CaIn2PbCl6 (R3)

The starting structure is a calculated one from the Alexandria database (agm004963611).

Our DFT code relaxed the cell in r2SCAN, with our DFT code's soft PAW datasets, plane waves to 500 eV, Gaussian smearing of 0.02 eV. That geometry also served for the hybrid HSE06 (our DFT code). A copy was also relaxed with PBEsol (our DFT code).

Computing times, on virtual CPUs of a shared AMD EPYC server
Method | k-points | One run
r2SCAN (our DFT code) | 4×4×4 | 45 s on 1 CPU
PBEsol (our DFT code) | 4×4×4 | 27 s on 1 CPU
mBJ (VASP) | 4×4×4 | not given
HLE17 (VASP) | 4×4×4 | not given
DD-r2SCANH (VASP) | 2×2×2 | not given
HSE06 (our DFT code) | 2×2×2 | 42 s on 1 CPU
One run is the wall time to compute the 10-atom cell from scratch, at fixed geometry with those k-points, plus any analysis of its bands, orbitals and charges, which differs between methods. One run of DD-r2SCANH (VASP) leaves out the run for its permittivity.

Spin-orbit coupling is left out of the properties listed below, though the crystal holds Pb.

{"space_group": "R3 (No. 146, hexagonal axes)", "abc_angstrom": [7.705, 7.705, 18.657], "angles": [90, 90, 120], "sites": [["Cl", "9b", 0.2542, 0.346, 0.0724], ["Cl", "9b", 0.4269, 0.0369, 0.2407], ["Ca", "3a", 0, 0, 0.0027], ["In", "3a", 0, 0, 0.7848], ["In", "3a", 0, 0, 0.2838], ["Pb", "3a", 0, 0, 0.504]]}

Ca has 6 Cl at 2.72 to 2.75 Å; In has 6 Cl at 3.11 to 3.34 Å; Pb has 6 Cl at 2.88 to 2.89 Å.

At 0 K, r2SCAN finds no imaginary vibration at the zone centre.

Property | r2SCAN | HSE06 | PBEsol
Band gap (eV) | 3.75 | 4.24 | 3.24
Formation energy (eV/atom) | −1.602 | n/a | −1.396
Volume per atom (Å³) | 31.97 | n/a | 30.92
Mean static permittivity | n/a | n/a | 16.0
Bulk modulus (GPa) | n/a | n/a | 21
Harmonic-mean electron mass (m_e) | 1.296 | n/a | 1.535

In r2SCAN the gap is nearly direct; the valence edge is mainly In s and Cl p; the conduction edge is mainly Pb p and In p. HLE17 in the program VASP disagrees on the harmonic-mean electron mass, giving 2.193 m_e. The hybrid DD-r2SCANH in the program VASP disagrees on the band gap, giving 5.34 eV.